Trigonal Zr4N3 from first principles

The starting structure is that of Hf4N3 (R3m), with Hf replaced by Zr.

How was it computed?
We optimised the atoms and lattice with plane-wave r2SCAN in VASP, keeping the symmetry. For comparison we relaxed it with PBEsol (VASP) and the machine-learned potential MACE-MPA-0.

Computing times, on virtual CPUs of a shared Intel Xeon server
Method | k-points | One run
r2SCAN (VASP) | 14×14×14 | 3.6 min on 6 CPUs
PBEsol (VASP) | 14×14×14 | 2.8 min on 4 CPUs
LAK (VASP) | 14×14×14 | 7.2 min on 6 CPUs
MACE-MPA-0 | n/a | under 1 s on 1 CPU
One run is the wall time to compute the 7-atom cell from scratch, at fixed geometry with those k-points, plus any analysis of its bands, orbitals and charges, which differs between methods.

The density of states is a broadened average over interpolated bands, and can be 20% or more from the value at the Fermi level itself. A review of the runs doubts the density of states, as the average over energy may be far from the value at the Fermi level itself, and can even change the other way.

Where are the atoms?
{"space_group": "R3m (No. 160, hexagonal axes)", "abc_angstrom": [3.237, 3.237, 32.089], "angles": [90, 90, 120], "sites": [["N", "3a", 0, 0, 0.5008], ["N", "3a", 0, 0, 0.0018], ["N", "3a", 0, 0, 0.9145], ["Zr", "3a", 0, 0, 0.6254], ["Zr", "3a", 0, 0, 0.3739], ["Zr", "3a", 0, 0, 0.792], ["Zr", "3a", 0, 0, 0.2065]]}

What does the calculation predict?
Method | Formation energy (eV/atom) | Volume per atom (Å³) | Bulk modulus (GPa) | Density of states at E_F (states/eV per atom)
r2SCAN | −1.706 | 13.86 | n/a | 0.65
PBEsol | −1.684 | 13.52 | n/a | 0.63
MACE-MPA-0 | −1.494 | 14.06 | 182 | n/a

It has no band gap in r2SCAN, and the states at the Fermi level are mainly Zr d.

What is known of its stability?
At 0 K, MACE-MPA-0 finds no imaginary vibration in a supercell of 28 atoms.